Relaxed structures: Na2LiRhCl6

One point defect at a time was put into Na2LiRhCl6: Na vacancy (site 1 of 2); Rh-on-Na antisite (site 2 of 2); Rh interstitial. The perfect cell has 30 atoms. Its lattice was held, and the atoms relaxed.

Na2LiRhCl6 (R3), relaxed in PBEsol:
{"group": "R3", "cell": {"a": 6.397, "c": 19.943}, "sites": [["Cl", "9b", 0.0119, 0.7116, 0.8963], ["Cl", "9b", 0.0198, 0.3102, 0.7599], ["Li", "3a", 0, 0, 0.169], ["Na", "3a", 0, 0, 0.4935], ["Na", "3a", 0, 0, 0.9999], ["Rh", "3a", 0, 0, 0.8268]]}

A neutral Na vacancy (site 1 of 2) in Na2LiRhCl6 (R3), 30-atom cell, spin-polarized, relaxed in r2SCAN:
29
Lattice="0 3.7156 -6.5924 0 -7.4312 -6.5924 -9.6534 5.5734 0" pbc="T T T"
Cl -1.901 -3.645 -11.153
Cl -8.672 3.46 -11.166
Li -3.187 -1.876 -9.964
Rh -0.038 -3.708 -9.776
Na -6.483 -0.019 -9.794
Rh -3.224 1.84 -9.764
Na -9.645 5.604 -9.786
Cl -0.878 -5.352 -8.365
Cl -4.456 -3.647 -8.415
Cl -7.417 -2.139 -8.379
Cl -1.073 -2.031 -8.43
Cl -4.144 0.114 -8.433
Cl -1.341 1.938 -8.398
Cl -7.732 1.974 -8.44
Cl -4.289 3.473 -8.436
Cl -7.293 5.689 -8.443
Na -3.216 -1.817 -6.609
Na -6.448 3.722 -6.61
Cl -2.329 -3.543 -4.578
Cl -5.135 -1.806 -4.591
Cl -5.515 2.028 -4.599
Cl -5.394 5.328 -4.566
Cl -2.185 -0.258 -4.535
Cl -8.316 3.814 -4.541
Cl -8.82 7.575 -4.508
Li -6.47 -0.006 -3.445
Na -3.193 1.836 -3.186
Rh -6.399 3.715 -3.168
Li -9.609 5.603 -3.071

A neutral Na vacancy (site 1 of 2) in Na2LiRhCl6 (R3), 30-atom cell, spin-polarized, relaxed in PBEsol:
29
Lattice="0 3.6936 -6.6477 0 -7.3872 -6.6477 -9.5962 5.5404 0" pbc="T T T"
Cl -1.887 -3.609 -11.215
Cl -8.615 3.434 -11.241
Li -3.166 -1.88 -10.036
Na -6.45 -0.016 -9.869
Rh -3.21 1.82 -9.863
Na -9.581 5.573 -9.878
Rh -0.027 -3.674 -9.849
Cl -4.279 3.433 -8.554
Cl -4.443 -3.613 -8.512
Cl -1.055 -2.028 -8.519
Cl -4.103 0.108 -8.542
Cl -1.348 1.93 -8.502
Cl -7.681 1.981 -8.528
Cl -7.234 5.661 -8.539
Cl -0.867 -5.317 -8.45
Na -3.191 -1.813 -6.663
Na -6.404 3.695 -6.657
Cl -2.323 -3.526 -4.6
Cl -5.094 -1.801 -4.622
Cl -2.175 -0.279 -4.563
Cl -5.492 2.027 -4.61
Cl -8.253 3.807 -4.558
Cl -5.365 5.287 -4.582
Cl -8.782 7.545 -4.513
Li -6.444 -0.015 -3.442
Na -3.158 1.829 -3.213
Rh -6.36 3.695 -3.197
Li -9.573 5.585 -3.075
Cl -7.38 5.25 -1.827

A neutral Rh-on-Na antisite (site 2 of 2) in Na2LiRhCl6 (R3), 30-atom cell, spin-polarized, relaxed in r2SCAN:
30
Lattice="0 3.7156 -6.5924 0 -7.4312 -6.5924 -9.6534 5.5734 0" pbc="T T T"
Cl -1.903 -3.534 -11.106
Li -3.466 -1.99 -9.896
Na -6.438 -0.09 -9.821
Rh -9.594 1.964 -9.79
Rh -9.641 5.606 -9.819
Rh -3.172 1.828 -9.683
Cl -7.633 5.676 -8.554
Cl -0.757 -1.79 -8.505
Cl -7.602 1.969 -8.525
Cl -4.099 0.076 -8.41
Cl -4.307 3.45 -8.385
Cl -0.864 -5.228 -8.34
Cl -1.268 1.894 -8.294
Cl -4.297 -3.489 -8.218
Na -0.024 -7.348 -6.638
Na -3.027 -1.778 -6.567
Na -6.557 3.553 -6.522
Cl -8.804 3.567 -4.696
Cl -5.003 -1.907 -4.583
Cl -8.589 -0.174 -4.65
Cl -5.489 5.267 -4.64
Cl -8.816 7.642 -4.579
Cl -5.537 1.946 -4.53
Cl -2.074 -3.561 -4.369
Cl -2.206 -0.19 -4.43
Li -6.32 -0.099 -3.463
Li -9.593 5.528 -3.422
Rh -6.498 3.649 -3.173
Na -3.248 1.951 -3.044
Cl -7.628 5.334 -1.903

A neutral Rh-on-Na antisite (site 2 of 2) in Na2LiRhCl6 (R3), 30-atom cell, spin-polarized, relaxed in PBEsol (doubtful):
30
Lattice="0 3.6936 -6.6477 0 -7.3872 -6.6477 -9.5962 5.5404 0" pbc="T T T"
Cl -1.884 -3.486 -11.181
Li -3.406 -1.887 -10.068
Na -6.418 -0.068 -9.92
Rh -9.542 1.93 -9.865
Rh -3.14 1.836 -9.792
Rh -9.521 5.542 -9.835
Cl -0.735 -1.788 -8.629
Cl -7.586 1.927 -8.588
Cl -4.365 3.45 -8.575
Cl -7.543 5.597 -8.586
Cl -4.472 -3.507 -8.493
Cl -4.051 0.079 -8.535
Cl -0.905 -5.197 -8.42
Cl -1.331 2.051 -8.34
Na -3.057 -1.763 -6.679
Na -0.024 -7.338 -6.628
Na -6.476 3.558 -6.643
Cl -4.924 -1.949 -4.663
Cl -8.456 -0.304 -4.696
Cl -5.489 5.26 -4.692
Cl -5.568 1.993 -4.556
Cl -8.819 7.513 -4.554
Cl -2.164 -0.226 -4.509
Cl -8.546 3.544 -4.458
Cl -1.934 -3.493 -4.313
Li -6.314 -0.126 -3.491
Li -0.04 0.002 -3.262
Na -3.214 1.907 -3.173
Rh -6.486 3.66 -3.195
Cl -7.53 5.294 -1.881

A neutral Rh interstitial in Na2LiRhCl6 (R3), 30-atom cell, spin-polarized, relaxed in r2SCAN:
31
Lattice="0 3.7156 -6.5924 0 -7.4312 -6.5924 -9.6534 5.5734 0" pbc="T T T"
Cl -1.826 -3.589 -11.162
Cl -8.506 3.444 -11.089
Cl -2.39 0.106 -10.997
Li -3.203 -1.982 -9.957
Na -6.454 -0.09 -9.932
Rh -9.609 1.804 -9.708
Rh -3.326 1.869 -9.721
Na -9.618 5.622 -9.719
Cl -0.995 -5.479 -8.462
Cl -4.33 -3.66 -8.461
Cl -4.353 3.601 -8.496
Cl -7.254 5.718 -8.41
Cl -0.939 -2.1 -8.344
Cl -4.308 0.215 -8.254
Cl -1.398 1.959 -8.34
Cl -7.687 1.763 -8.248
Cl -7.346 -1.812 -7.99
Rh -6.399 0.046 -6.657
Na -0.022 -7.393 -6.605
Na -3.148 -2.05 -6.591
Na -6.542 3.836 -6.551
Cl -5.576 1.751 -5.056
Cl -5.195 -1.785 -4.642
Cl -2.237 -0.329 -4.605
Cl -5.298 5.324 -4.603
Cl -8.794 7.553 -4.562
Cl -8.34 3.927 -4.415
Na -3.307 1.866 -3.454
Li -0.143 0.021 -3.389
Li -6.354 0.214 -3.347
Rh -6.34 3.783 -3.124

A neutral Rh interstitial in Na2LiRhCl6 (R3), 30-atom cell, spin-polarized, relaxed in PBEsol:
31
Lattice="0 3.6936 -6.6477 0 -7.3872 -6.6477 -9.5962 5.5404 0" pbc="T T T"
Cl -1.757 -3.566 -11.261
Cl -8.438 3.37 -11.084
Cl -2.448 0.093 -10.996
Na -6.377 -0.08 -10.057
Li -3.113 -2.039 -10.01
Rh -9.536 1.738 -9.759
Rh -3.353 1.891 -9.79
Na -9.591 5.583 -9.785
Cl -1 -5.511 -8.571
Cl -4.277 -3.689 -8.582
Cl -4.355 3.651 -8.634
Cl -7.211 5.733 -8.501
Cl -0.937 -2.153 -8.41
Cl -1.436 1.981 -8.426
Cl -4.329 0.318 -8.262
Cl -7.659 1.684 -8.248
Cl -7.106 -1.809 -8.048
Rh -6.33 0.139 -6.861
Na -9.513 -1.794 -6.653
Na -3.16 -2.138 -6.613
Na -6.539 3.902 -6.601
Cl -5.686 1.759 -5.18
Cl -5.18 -1.718 -4.663
Cl -2.231 -0.372 -4.672
Cl -5.226 5.255 -4.599
Cl -8.738 7.476 -4.561
Cl -8.265 3.952 -4.367
Na -3.315 1.856 -3.635
Li -0.224 0.007 -3.407
Li -6.321 0.255 -3.41
Rh -6.284 3.778 -3.128
